Relaxed structures: K

Films of K with (001) faces were cut to different thicknesses. Each has the bulk's composition, and bare surfaces. The in-plane lattice was held at the bulk's, and all atoms relaxed.

The (001) surface of K (Im-3m), 5.2 Å film, relaxed in PBEsol (GPAW) (doubtful):
2
Lattice="5.1717 0 0 0 5.1717 0 0 0 15.6066" pbc="T T F"
K 2.586 2.586 6.428
K 0 0 9.178
